Relaxed structures: Rb2MnS2

In Rb2MnS2, every S atom was replaced by Se or Te. Each began in the structure of Rb2MnS2, and the atoms and the lattice relaxed within its symmetry.

Rb2MnTe2 (Ibam), spin-polarized, relaxed in PBE (VASP):
{"group": "Ibam", "cell": {"a": 7.734, "b": 14.829, "c": 7.154}, "sites": [["Mn", "4a", 0, 0, 0.25], ["Rb", "8j", 0.1762, 0.3563, 0.5], ["Te", "8j", 0.1885, 0.1034, 0.5]]}

Rb2MnSe2 (Ibam), held on the lattice of Rb2MnS2, spin-polarized, relaxed in PBE (VASP):
{"group": "Ibam", "cell": {"a": 7.145, "b": 13.301, "c": 6.42}, "sites": [["Mn", "4a", 0, 0, 0.25], ["Rb", "8j", 0.1606, 0.3539, 0.5], ["Se", "8j", 0.192, 0.1047, 0.5]]}
